Relaxed structures: HfZrCN

One point defect at a time was put into HfZrCN: N vacancy; Zr vacancy; N interstitial. The perfect cell has 32 atoms. Its lattice was held, and the atoms relaxed.

A neutral N vacancy in HfZrCN (P4/mmm), 32-atom cell, relaxed in r2SCAN:
{"group": "I4/mmm", "cell": {"a": 9.242, "c": 9.216}, "sites": [["C", "16n", 0, 0.2495, 0.2516], ["Hf", "8i", 0, 0.2504, 0], ["Hf", "8j", 0, 0.2599, 0.5], ["N", "2a", 0, 0, 0], ["N", "4c", 0, 0.5, 0], ["N", "8h", 0.249, 0.249, 0], ["Zr", "4d", 0, 0.5, 0.25], ["Zr", "4e", 0, 0, 0.243], ["Zr", "8f", 0.25, 0.25, 0.25]]}

A neutral N vacancy in HfZrCN (P4/mmm), 32-atom cell, relaxed in PBEsol:
{"group": "I4/mmm", "cell": {"a": 9.176, "c": 9.156}, "sites": [["C", "16n", 0, 0.2493, 0.2516], ["Hf", "8i", 0, 0.2505, 0], ["Hf", "8j", 0, 0.2599, 0.5], ["N", "2a", 0, 0, 0], ["N", "4c", 0, 0.5, 0], ["N", "8h", 0.2496, 0.2496, 0], ["Zr", "4d", 0, 0.5, 0.25], ["Zr", "4e", 0, 0, 0.2423], ["Zr", "8f", 0.25, 0.25, 0.25]]}

A neutral Zr vacancy in HfZrCN (P4/mmm), 32-atom cell, relaxed in r2SCAN:
{"group": "I4/mmm", "cell": {"a": 9.242, "c": 9.216}, "sites": [["C", "8i", 0, 0.258, 0], ["C", "8j", 0, 0.2495, 0.5], ["Hf", "16n", 0, 0.2454, 0.2453], ["N", "4d", 0, 0.5, 0.25], ["N", "4e", 0, 0, 0.2597], ["N", "8f", 0.25, 0.25, 0.25], ["Zr", "2b", 0, 0, 0.5], ["Zr", "4c", 0, 0.5, 0], ["Zr", "8h", 0.2475, 0.2475, 0]]}

A neutral N interstitial in HfZrCN (P4/mmm), 32-atom cell, relaxed in r2SCAN:
33
Lattice="0 6.5352 -4.6081 0 -6.5352 -4.6081 -6.5352 0 -4.6081" pbc="T T T"
Zr -3.26 -0.086 -9.306
C -4.912 1.634 -9.255
C -4.941 -4.901 -9.207
C -4.934 -1.629 -9.244
Zr -0.037 -0.012 -9.194
N -3.834 1.634 -8.336
Hf -4.946 -4.901 -6.955
N -3.3 -3.253 -6.951
Hf -1.878 1.634 -7.026
Hf -1.687 -4.901 -6.935
Hf -4.892 -1.615 -6.937
Hf -1.624 -1.649 -6.945
N -0.059 0.02 -6.934
N -0.059 3.247 -6.934
Hf -4.892 4.883 -6.937
N -3.254 -0.197 -6.846
Hf -5.122 1.634 -6.8
N -3.254 3.465 -6.846
C -1.551 -4.901 -4.74
Zr -3.26 -3.182 -4.698
Zr -0.056 -0.001 -4.68
C -1.665 1.634 -4.677
Zr -0.056 3.268 -4.68
Zr -0.037 -3.256 -4.586
C -4.934 -1.638 -4.636
C -1.65 -1.608 -4.633
Zr -3.302 0.008 -4.628
Zr -3.302 3.259 -4.628
C -1.65 4.876 -4.633
Hf -1.624 -1.619 -2.337
N -3.3 -0.015 -2.343
N -0.027 -0.003 -2.331
N -0.027 3.27 -2.331

A neutral N interstitial in HfZrCN (P4/mmm), 32-atom cell, relaxed in PBEsol:
33
Lattice="0 6.4881 -4.5778 0 -6.4881 -4.5778 -6.4881 0 -4.5778" pbc="T T T"
Zr -3.232 -0.102 -9.254
Zr -3.282 -3.254 -9.173
C -4.902 -1.622 -9.187
C -4.85 1.622 -9.156
C -4.912 -4.866 -9.14
Zr -0.039 -0.012 -9.139
N -3.755 1.622 -8.275
Hf -1.863 1.622 -6.984
Hf -4.912 -4.866 -6.903
Hf -1.674 -4.866 -6.896
N -3.279 -3.23 -6.908
Hf -4.869 -1.605 -6.893
Hf -1.615 -1.634 -6.902
N -0.062 0.025 -6.889
N -0.062 3.219 -6.889
Hf -4.869 4.849 -6.893
N -3.248 -0.19 -6.801
Hf -5.072 1.622 -6.753
N -3.248 3.434 -6.801
C -1.542 -4.866 -4.713
Zr -3.232 -3.143 -4.676
Zr -0.039 -3.232 -4.561
C -4.902 -1.622 -4.609
C -1.637 -1.589 -4.607
Zr -3.282 0.01 -4.595
Zr -0.049 0.003 -4.642
C -1.652 1.622 -4.649
Zr -0.049 3.241 -4.642
C -1.637 4.833 -4.607
Hf -1.615 -1.61 -2.324
N -3.279 -0.015 -2.33
N -0.033 -0.004 -2.315
N -0.033 3.248 -2.315
